Trigonal Zr3S4Te2 from first principles

This crystal was modelled from Hf3S4Te2 (P-3m1; itself made from HfS2 by substitution) by replacing Hf by Zr.

The geometry is from rVV10 (our DFT code, 420 eV cutoff) under symmetry constraints. Single-point runs followed with the hybrid HSE06 (our DFT code). Values from r2SCAN+rVV10 (our DFT code) and LDA (VASP) follow a separate relaxation.

Computing times, on virtual CPUs of a shared AMD EPYC server
Method | k-points | One run
rVV10 (our DFT code) | 10×10×2 | 24 s on 1 CPU
LDA (VASP) | 10×10×2 | not given
r2SCAN+rVV10 (our DFT code) | 10×10×2 | 24 s on 1 CPU
HSE06 (our DFT code) | 10×10×2 | 42 s on 6 CPUs
One run is the wall time to compute the 9-atom cell from scratch, at fixed geometry with those k-points, plus any analysis of its bands, orbitals and charges, which differs between methods.

The formation energy's elemental references include the S8 molecule. HSE06 tends to make a metal's bands too wide and its moments too large, so a GGA is often nearer to measurement. The density of states is a broadened average over interpolated bands, and can be 20% or more from the value at the Fermi level itself. The geometry comes from the rVV10 functional, which tends to make lattice constants too large, by up to about 3%.

The crystal is trigonal, P-3m1 (No. 164), with a = 3.797 Å, c = 18.594 Å. Its sites are S 2d (2/3, 1/3, 0.0790), 2d (2/3, 1/3, 0.4234); Te 2d (1/3, 2/3, 0.2563); Zr 2c (0, 0, 0.1505), 1b (0, 0, 1/2).

Property | Method and value
Formation energy (eV/atom) | rVV10 gives −1.408, r2SCAN+rVV10 gives −1.593, LDA gives −1.415
Volume per atom (Å³) | rVV10 gives 25.79, r2SCAN+rVV10 gives 25.48, LDA gives 23.35
Bulk modulus (GPa) | rVV10 gives 34, r2SCAN+rVV10 gives 32
Density of states at E_F (states/eV per atom) | rVV10 gives 0.28, HSE06 gives 0.13, r2SCAN+rVV10 gives 0.21, LDA gives 0.28
Shear modulus (GPa) | rVV10 gives 19, r2SCAN+rVV10 gives 21
Highest phonon at Γ (cm⁻¹) | rVV10 gives 305, r2SCAN+rVV10 gives 322

It has no band gap in rVV10, and the states at the Fermi level are mainly Zr d. It has none in HSE06 either.

At 0 K, rVV10 finds no imaginary vibration at the zone centre.